ScHfTi4 (P-6)

This crystal was derived from ScZr5 (P-62m) by replacing Zr by Ti, then replacing 20% of the Ti by Hf in an ordered pattern.

Structure relaxed by r2SCAN in our DFT code. Relaxed separately: the hybrid HSE06 (our DFT code) and PBEsol (our DFT code).

Computing times, on virtual CPUs of a shared AMD EPYC server
Method | k-points | One run
r2SCAN (our DFT code) | 9×9×8 | 74 s on 1 CPU
PBEsol (our DFT code) | 9×9×8 | 50 s on 1 CPU
r2SCAN+SOC (our DFT code) | 9×9×8 | 2.4 min on 1 CPU
HSE06 (our DFT code) | 7×7×7 | 42 s on 6 CPUs
RPA@r2SCAN (VASP) | n/a | not given
One run is the wall time to compute the 6-atom cell from scratch, at fixed geometry with those k-points, plus any analysis of its bands, orbitals and charges, which differs between methods. The RPA's time for a cell covers about twenty starts of its program, on the primitive cell and several k-meshes, which count as one run.

A machine-learned potential finds that this structure, once disturbed, distorts and gains at least 9 meV per atom. HSE06 tends to make a metal's bands too wide and its moments too large, so a GGA is often nearer to measurement. The density of states is a broadened average over interpolated bands, and can be 20% or more from the value at the Fermi level itself.

data_ScHfTi4
_symmetry_space_group_name_H-M 'P-6'
_symmetry_Int_Tables_number 174
_cell_length_a 5.295
_cell_length_b 5.295
_cell_length_c 4.734
_cell_angle_alpha 90
_cell_angle_beta 90
_cell_angle_gamma 120
loop_
_atom_site_label
_atom_site_fract_x
_atom_site_fract_y
_atom_site_fract_z
Sc1 0 0 0
Hf1 0.6667 0.3333 0
Ti1 0.3333 0.6667 0
Ti2 0.015 0.6613 0.5

At 0 K, r2SCAN finds no imaginary vibration at the zone centre, though the machine-learned potential PET-OMAD-S finds it unstable, with imaginary vibration in a supercell of 48 atoms (down to 70i cm⁻¹). In r2SCAN it is unstable against its elements. The RPA's numerical error is about 5 meV per atom in a crystal with a clear gap and 15 in one without, or at times three times that, so it doesn't resolve smaller differences. In RPA@r2SCAN (VASP), at the r2SCAN geometry, this crystal's formation energy from the elements is 0.041 eV/atom.

Property | r2SCAN | HSE06 | PBEsol
Formation energy (eV/atom) | 0.042 | 0.047 | 0.038
Volume per atom (Å³) | 19.16 | 19.19 | 18.48
Bulk modulus (GPa) | n/a | 106 | 103
Density of states within 0.4 eV of E_F (states/eV per atom) | 0.99 | 0.62 | 1.11
Shear modulus (GPa) | n/a | 62 | 50
Debye temperature from elasticity (K) | n/a | 396 | 357

It has no band gap in r2SCAN, and the states at the Fermi level are mainly Ti d. It has none in HSE06 either.